Relaxed structures: Fe2CoNi

The amount of Cu in Fe2CoNi was varied, by putting it in place of one Co atom in cells of 32 and 16 atoms. In each cell the atoms and the lattice relaxed.

Cu substituting for Co in Fe2CoNi (P4/mmm), 12.5% Cu, spin-polarized, relaxed in PBE (VASP):
{"group": "I4/mmm", "cell": {"a": 8.266, "c": 10.828}, "sites": [["Co", "2b", 0, 0, 0.5], ["Co", "4c", 0, 0.5, 0], ["Co", "8h", 0.2494, 0.2494, 0], ["Cu", "2a", 0, 0, 0], ["Fe", "16n", 0, 0.2491, 0.3761], ["Fe", "16n", 0, 0.253, 0.1252], ["Ni", "4d", 0, 0.5, 0.25], ["Ni", "4e", 0, 0, 0.2478], ["Ni", "8f", 0.25, 0.25, 0.25]]}

Cu substituting for Co in Fe2CoNi (P4/mmm), 25% Cu, spin-polarized, relaxed in PBE (VASP) (doubtful):
{"group": "I4/mmm", "cell": {"a": 5.86, "c": 10.8}, "sites": [["Co", "2a", 0, 0, 0], ["Co", "4c", 0, 0.5, 0], ["Cu", "2b", 0, 0, 0.5], ["Fe", "16m", 0.246, 0.246, 0.1246], ["Ni", "4d", 0, 0.5, 0.25], ["Ni", "4e", 0, 0, 0.2561]]}
